Relaxed structures: InGa5PAs5

In InGa5PAs5, every As atom was replaced by Sb or Bi. Each began in the structure of InGa5PAs5, and the atoms and the lattice relaxed within its symmetry.

InGa5PAs5 (P3m1), relaxed in r2SCAN:
{"group": "P3m1", "cell": {"a": 4.017, "c": 19.951}, "sites": [["As", "1a", 0, 0, 0.1138], ["As", "1a", 0, 0, 0.4642], ["As", "1b", "1/3", "2/3", 0.2994], ["As", "1b", "1/3", "2/3", 0.6288], ["As", "1b", "1/3", "2/3", 0.9503], ["Ga", "1a", 0, 0, 0.3407], ["Ga", "1a", 0, 0, 0.6704], ["Ga", "1a", 0, 0, 0.9913], ["Ga", "1b", "1/3", "2/3", 0.5054], ["Ga", "1b", "1/3", "2/3", 0.8266], ["In", "1b", "1/3", "2/3", 0.1674], ["P", "1a", 0, 0, 0.7896]]}

InGa5PAs5 (P3m1), relaxed in PBEsol:
{"group": "P3m1", "cell": {"a": 4.009, "c": 19.904}, "sites": [["As", "1a", 0, 0, 0.1139], ["As", "1a", 0, 0, 0.4642], ["As", "1b", "1/3", "2/3", 0.2994], ["As", "1b", "1/3", "2/3", 0.629], ["As", "1b", "1/3", "2/3", 0.9502], ["Ga", "1a", 0, 0, 0.3406], ["Ga", "1a", 0, 0, 0.6705], ["Ga", "1a", 0, 0, 0.9912], ["Ga", "1b", "1/3", "2/3", 0.5055], ["Ga", "1b", "1/3", "2/3", 0.8264], ["In", "1b", "1/3", "2/3", 0.1675], ["P", "1a", 0, 0, 0.7898]]}

InGa5PAs5 (P3m1), relaxed in HSE06:
{"group": "P3m1", "cell": {"a": 4.028, "c": 19.973}, "sites": [["As", "1a", 0, 0, 0.1143], ["As", "1a", 0, 0, 0.4641], ["As", "1b", "1/3", "2/3", 0.2991], ["As", "1b", "1/3", "2/3", 0.6289], ["As", "1b", "1/3", "2/3", 0.9505], ["Ga", "1a", 0, 0, 0.3404], ["Ga", "1a", 0, 0, 0.6704], ["Ga", "1a", 0, 0, 0.9915], ["Ga", "1b", "1/3", "2/3", 0.5053], ["Ga", "1b", "1/3", "2/3", 0.8266], ["In", "1b", "1/3", "2/3", 0.1672], ["P", "1a", 0, 0, 0.7898]]}

InGa5PAs5 (P3m1), relaxed in r2SCANh+SOC:
{"group": "P3m1", "cell": {"a": 4.008, "c": 19.905}, "sites": [["As", "1a", 0, 0, 0.114], ["As", "1a", 0, 0, 0.4641], ["As", "1b", "1/3", "2/3", 0.2993], ["As", "1b", "1/3", "2/3", 0.6288], ["As", "1b", "1/3", "2/3", 0.9504], ["Ga", "1a", 0, 0, 0.3405], ["Ga", "1a", 0, 0, 0.6704], ["Ga", "1a", 0, 0, 0.9914], ["Ga", "1b", "1/3", "2/3", 0.5054], ["Ga", "1b", "1/3", "2/3", 0.8267], ["In", "1b", "1/3", "2/3", 0.1673], ["P", "1a", 0, 0, 0.7897]]}

InGa5PSb5 (P3m1), relaxed in HSE06:
{"group": "P3m1", "cell": {"a": 4.298, "c": 21.323}, "sites": [["Ga", "1a", 0, 0, 0.3414], ["Ga", "1a", 0, 0, 0.6771], ["Ga", "1a", 0, 0, 0.988], ["Ga", "1b", "1/3", "2/3", 0.509], ["Ga", "1b", "1/3", "2/3", 0.8202], ["In", "1b", "1/3", "2/3", 0.1666], ["P", "1a", 0, 0, 0.7892], ["Sb", "1a", 0, 0, 0.1124], ["Sb", "1a", 0, 0, 0.4662], ["Sb", "1b", "1/3", "2/3", 0.2986], ["Sb", "1b", "1/3", "2/3", 0.6336], ["Sb", "1b", "1/3", "2/3", 0.9457]]}

InGa5PSb5 (P3m1), relaxed in r2SCANh+SOC:
{"group": "P3m1", "cell": {"a": 4.282, "c": 21.274}, "sites": [["Ga", "1a", 0, 0, 0.3417], ["Ga", "1a", 0, 0, 0.6771], ["Ga", "1a", 0, 0, 0.9878], ["Ga", "1b", "1/3", "2/3", 0.5092], ["Ga", "1b", "1/3", "2/3", 0.82], ["In", "1b", "1/3", "2/3", 0.1669], ["P", "1a", 0, 0, 0.7891], ["Sb", "1a", 0, 0, 0.112], ["Sb", "1a", 0, 0, 0.4663], ["Sb", "1b", "1/3", "2/3", 0.2989], ["Sb", "1b", "1/3", "2/3", 0.6336], ["Sb", "1b", "1/3", "2/3", 0.9455]]}

InGa5PBi5 (P3m1), relaxed in PBEsol:
{"group": "P3m1", "cell": {"a": 4.4, "c": 21.875}, "sites": [["Bi", "1a", 0, 0, 0.1099], ["Bi", "1a", 0, 0, 0.4681], ["Bi", "1b", "1/3", "2/3", 0.2992], ["Bi", "1b", "1/3", "2/3", 0.6366], ["Bi", "1b", "1/3", "2/3", 0.9415], ["Ga", "1a", 0, 0, 0.3429], ["Ga", "1a", 0, 0, 0.6815], ["Ga", "1a", 0, 0, 0.9846], ["Ga", "1b", "1/3", "2/3", 0.5119], ["Ga", "1b", "1/3", "2/3", 0.8143], ["In", "1b", "1/3", "2/3", 0.1672], ["P", "1a", 0, 0, 0.7902]]}

InGa5PBi5 (P3m1), relaxed in HSE06:
{"group": "P3m1", "cell": {"a": 4.421, "c": 21.949}, "sites": [["Bi", "1a", 0, 0, 0.1108], ["Bi", "1a", 0, 0, 0.4676], ["Bi", "1b", "1/3", "2/3", 0.2986], ["Bi", "1b", "1/3", "2/3", 0.6361], ["Bi", "1b", "1/3", "2/3", 0.9428], ["Ga", "1a", 0, 0, 0.3423], ["Ga", "1a", 0, 0, 0.6807], ["Ga", "1a", 0, 0, 0.9855], ["Ga", "1b", "1/3", "2/3", 0.5113], ["Ga", "1b", "1/3", "2/3", 0.8161], ["In", "1b", "1/3", "2/3", 0.1665], ["P", "1a", 0, 0, 0.7896]]}

InGa5PSb5 (P3m1), held on the lattice of InGa5PAs5, relaxed in r2SCAN:
{"group": "P3m1", "cell": {"a": 4.017, "c": 19.951}, "sites": [["Ga", "1a", 0, 0, 0.3427], ["Ga", "1a", 0, 0, 0.6785], ["Ga", "1a", 0, 0, 0.9859], ["Ga", "1b", "1/3", "2/3", 0.51], ["Ga", "1b", "1/3", "2/3", 0.8175], ["In", "1b", "1/3", "2/3", 0.1687], ["P", "1a", 0, 0, 0.7915], ["Sb", "1a", 0, 0, 0.1094], ["Sb", "1a", 0, 0, 0.4669], ["Sb", "1b", "1/3", "2/3", 0.2997], ["Sb", "1b", "1/3", "2/3", 0.6341], ["Sb", "1b", "1/3", "2/3", 0.9432]]}

InGa5PSb5 (P3m1), held on the lattice of InGa5PAs5, relaxed in PBEsol:
{"group": "P3m1", "cell": {"a": 4.009, "c": 19.912}, "sites": [["Ga", "1a", 0, 0, 0.3432], ["Ga", "1a", 0, 0, 0.6794], ["Ga", "1a", 0, 0, 0.9847], ["Ga", "1b", "1/3", "2/3", 0.5109], ["Ga", "1b", "1/3", "2/3", 0.8156], ["In", "1b", "1/3", "2/3", 0.1689], ["P", "1a", 0, 0, 0.7927], ["Sb", "1a", 0, 0, 0.1085], ["Sb", "1a", 0, 0, 0.4674], ["Sb", "1b", "1/3", "2/3", 0.2998], ["Sb", "1b", "1/3", "2/3", 0.635], ["Sb", "1b", "1/3", "2/3", 0.9419]]}

InGa5PSb5 (P3m1), held on the lattice of InGa5PAs5, relaxed in HSE06:
{"group": "P3m1", "cell": {"a": 4.028, "c": 19.973}, "sites": [["Ga", "1a", 0, 0, 0.3421], ["Ga", "1a", 0, 0, 0.6783], ["Ga", "1a", 0, 0, 0.9864], ["Ga", "1b", "1/3", "2/3", 0.5096], ["Ga", "1b", "1/3", "2/3", 0.818], ["In", "1b", "1/3", "2/3", 0.1683], ["P", "1a", 0, 0, 0.7916], ["Sb", "1a", 0, 0, 0.1101], ["Sb", "1a", 0, 0, 0.4666], ["Sb", "1b", "1/3", "2/3", 0.2993], ["Sb", "1b", "1/3", "2/3", 0.6339], ["Sb", "1b", "1/3", "2/3", 0.9438]]}
